Relaxed structures: KTlCl2

In KTlCl2, one K atom in 7 was replaced by Rb, Ba or Eu. All runs used one cell of 28 atoms, in which the atoms and the lattice relaxed.

KTlCl2 (R3m), relaxed in PBEsol:
{"group": "R3m", "cell": {"a": 4.337, "c": 22.846}, "sites": [["Cl", "3a", 0, 0, 0.4132], ["Cl", "3a", 0, 0, 0.5855], ["K", "3a", 0, 0, 0.9999], ["Tl", "3a", 0, 0, 0.8318]]}

Rb substituting for K in KTlCl2 (R3m), 1 in 7, relaxed in PBEsol:
{"group": "R3", "cell": {"a": 11.521, "c": 22.921}, "sites": [["Cl", "3a", 0, 0, 0.413], ["Cl", "3a", 0, 0, 0.5863], ["Cl", "9b", 0.0455, 0.2373, 0.2523], ["Cl", "9b", 0.0493, 0.2455, 0.0807], ["Cl", "9b", 0.1347, 0.7135, 0.5838], ["Cl", "9b", 0.1436, 0.7127, 0.4136], ["K", "9b", 0.0466, 0.2371, 0.6664], ["K", "9b", 0.1423, 0.7117, 0.0004], ["Rb", "3a", 0, 0, 0.9991], ["Tl", "3a", 0, 0, 0.8298], ["Tl", "9b", 0.0482, 0.2365, 0.4987], ["Tl", "9b", 0.1435, 0.7132, 0.8323]]}

Rb substituting for K in KTlCl2 (R3m), 1 in 7, relaxed in r2SCAN:
{"group": "R3", "cell": {"a": 11.635, "c": 23.262}, "sites": [["Cl", "3a", 0, 0, 0.4124], ["Cl", "3a", 0, 0, 0.5872], ["Cl", "9b", 0.0451, 0.2372, 0.2532], ["Cl", "9b", 0.0494, 0.2462, 0.08], ["Cl", "9b", 0.1337, 0.7135, 0.5845], ["Cl", "9b", 0.1437, 0.7124, 0.4129], ["K", "9b", 0.0465, 0.2371, 0.6663], ["K", "9b", 0.1422, 0.7113, 0.0003], ["Rb", "3a", 0, 0, 0.9988], ["Tl", "3a", 0, 0, 0.8295], ["Tl", "9b", 0.0482, 0.2364, 0.4987], ["Tl", "9b", 0.1436, 0.713, 0.8323]]}

Ba substituting for K in KTlCl2 (R3m), 1 in 7, spin-polarized, relaxed in PBEsol:
{"group": "R3", "cell": {"a": 11.567, "c": 23.039}, "sites": [["Ba", "3a", 0, 0, 0.9954], ["Cl", "3a", 0, 0, 0.4183], ["Cl", "3a", 0, 0, 0.5851], ["Cl", "9b", 0.048, 0.8135, 0.2541], ["Cl", "9b", 0.0514, 0.8205, 0.0732], ["Cl", "9b", 0.1341, 0.4178, 0.5941], ["Cl", "9b", 0.1371, 0.4257, 0.4129], ["K", "9b", 0.039, 0.8065, 0.6672], ["K", "9b", 0.1486, 0.4376, 0.0008], ["Tl", "3a", 0, 0, 0.1734], ["Tl", "9b", 0.0362, 0.8424, 0.8338], ["Tl", "9b", 0.1488, 0.4219, 0.169]]}

Ba substituting for K in KTlCl2 (R3m), 1 in 7, spin-polarized, relaxed in r2SCAN:
{"group": "R3", "cell": {"a": 11.673, "c": 23.455}, "sites": [["Ba", "3a", 0, 0, 0.0042], ["Cl", "3a", 0, 0, 0.4144], ["Cl", "3a", 0, 0, 0.5823], ["Cl", "9b", 0.0442, 0.241, 0.2549], ["Cl", "9b", 0.0495, 0.2493, 0.0721], ["Cl", "9b", 0.1474, 0.7148, 0.4114], ["Cl", "9b", 0.1516, 0.717, 0.5942], ["K", "9b", 0.0444, 0.229, 0.6654], ["K", "9b", 0.1404, 0.7054, 0.9996], ["Tl", "3a", 0, 0, 0.8254], ["Tl", "9b", 0.0609, 0.2454, 0.4977], ["Tl", "9b", 0.1751, 0.7022, 0.8335]]}

Eu substituting for K in KTlCl2 (R3m), 1 in 7, spin-polarized, relaxed in PBEsol:
28
Lattice="-6.5288 -1.3105 -7.6823 2.1465 6.2516 -7.6078 4.303 -5.0774 -7.6672" pbc="T T T"
Cl -2.294 -1.264 -17.124
Cl 2.069 -1.256 -17.126
Cl -0.075 2.357 -17.12
K -0.089 -2.591 -15.345
K 2.088 1.223 -15.262
Eu 6.405 1.161 -15.299
K -2.177 1.143 -15.206
Cl -2.223 -4.147 -13.678
Cl 4.408 0.038 -13.641
Cl -2.403 3.869 -13.635
Cl 0.07 -0.194 -13.473
Tl -0.114 -5.033 -11.515
Tl 2.315 -1.311 -11.51
Tl -2.22 -0.861 -11.528
Tl -4.047 2.165 -11.504
Tl -0.519 2.196 -11.505
Tl 4.281 2.487 -11.398
Cl 0.069 -0.091 -9.513
Cl 2.292 -3.894 -9.373
Cl -4.558 -0.15 -9.314
Cl 2.239 3.929 -9.228
K -2.155 -1.331 -7.705
K -0.045 2.491 -7.702
K 2.162 -1.309 -7.624
Cl -0.009 -2.536 -5.865
Cl 2.031 1.18 -5.886
Cl -2.19 1.215 -5.848
Tl -0.077 -0.138 -4.019

Eu substituting for K in KTlCl2 (R3m), 1 in 7, spin-polarized, relaxed in r2SCAN:
28
Lattice="-6.5829 -1.3073 -7.8007 2.1732 6.3203 -7.747 4.3574 -5.1155 -7.7926" pbc="T T T"
Cl -2.29 -1.251 -17.384
Cl 2.114 -1.241 -17.391
Cl -0.067 2.399 -17.386
K -0.064 -2.59 -15.598
Eu 6.488 1.192 -15.561
K -2.183 1.176 -15.451
K 2.125 1.254 -15.524
Cl -2.226 -4.133 -13.899
Cl 4.456 0.043 -13.88
Cl -2.388 3.926 -13.87
Cl 0.09 -0.168 -13.71
Tl -0.1 -5.05 -11.693
Tl 2.347 -1.309 -11.703
Tl -2.226 -0.862 -11.724
Tl -4.071 2.221 -11.695
Tl -0.485 2.243 -11.688
Tl 4.322 2.523 -11.58
Cl 0.077 -0.083 -9.656
Cl 2.308 -3.916 -9.523
Cl -4.58 -0.129 -9.46
Cl 2.262 3.953 -9.388
K -2.165 -1.33 -7.842
K 2.193 -1.31 -7.763
K -0.044 2.518 -7.836
Cl 0.001 -2.544 -5.985
Cl -2.204 1.23 -5.966
Cl 2.052 1.199 -6.004
Tl -0.073 -0.136 -4.1
